Relaxed structures: HfWTi2O8

In HfWTi2O8, every Ti atom was replaced by V, Nb or Mo. Each began in the structure of HfWTi2O8, and the atoms and the lattice relaxed within its symmetry.

HfWNb2O8 (Cmm2), held on the lattice of HfWTi2O8, relaxed in PBEsol:
{"group": "Cmm2", "cell": {"a": 6.595, "b": 6.705, "c": 6.042}, "sites": [["Hf", "2b", 0, 0.5, 0.0118], ["Nb", "2a", 0, 0, 0.7237], ["Nb", "2b", 0, 0.5, 0.5156], ["O", "4d", 0.2049, 0.5, 0.7547], ["O", "4d", 0.2057, 0.5, 0.2591], ["O", "4e", 0, 0.1899, 0.0021], ["O", "4e", 0, 0.2161, 0.4757], ["W", "2a", 0, 0, 0.2657]]}
